Computed properties of TaNbGaC (Pm)

This crystal was built from Ta2GaC (R3m) by making a 1 + 1 superlattice of Ta and Nb (11-20) planes (on the ordered crystal's own axes).

r2SCAN: meta-GGA DFT (VASP), gave the structure
PET-MAD-S 1.6: machine-learned potential, relaxed for itself

Computing times, on virtual CPUs of a shared Intel Xeon server
Method | k-points | One run
r2SCAN (VASP) | 12×7×5 | not given
r2SCAN (GPAW) | 12×7×5 | 3.8 min on 8 CPUs
LAK (VASP) | 12×7×5 | not given
PET-MAD-S 1.6 | n/a | under 1 s on 1 CPU
One run is the wall time to compute the 8-atom cell from scratch, at fixed geometry with those k-points, plus any analysis of its bands, orbitals and charges, which differs between methods.

The formation energy's elemental references include diamond-cubic C. The density of states is a broadened average over interpolated bands, and can be 20% or more from the value at the Fermi level itself. A review of the runs doubts the formation energy from LAK (VASP), as the pseudopotential, basis or grid may have caused an error.

data_TaNbGaC
_symmetry_space_group_name_H-M 'Pm'
_symmetry_Int_Tables_number 6
_cell_length_a 5.375
_cell_length_b 3.101
_cell_length_c 7.088
_cell_angle_alpha 90
_cell_angle_beta 104.61
_cell_angle_gamma 90
loop_
_atom_site_label
_atom_site_fract_x
_atom_site_fract_y
_atom_site_fract_z
C1 0.607 0 0.8214
C2 0.1074 0.5 0.8213
Ga1 0.4447 0 0.3184
Ga2 0.9336 0.5 0.3179
Nb1 0.0027 0 0.0055
Ta1 0.4994 0.5 0.9998
Nb2 0.2112 0 0.6363
Ta2 0.7148 0.5 0.6419

At 0 K, PET-MAD-S 1.6 finds no imaginary vibration in a supercell of 64 atoms.

Formation energy (eV/atom): r2SCAN gives −0.620, PET-MAD-S 1.6 gives −0.608
Volume per atom (Å³): r2SCAN gives 14.29, PET-MAD-S 1.6 gives 14.27
Bulk modulus (GPa): PET-MAD-S 1.6 gives 175
Density of states within 0.4 eV of E_F (states/eV per atom): r2SCAN gives 0.32

It has no band gap in r2SCAN, and the states at the Fermi level are mainly Nb d and Ta d.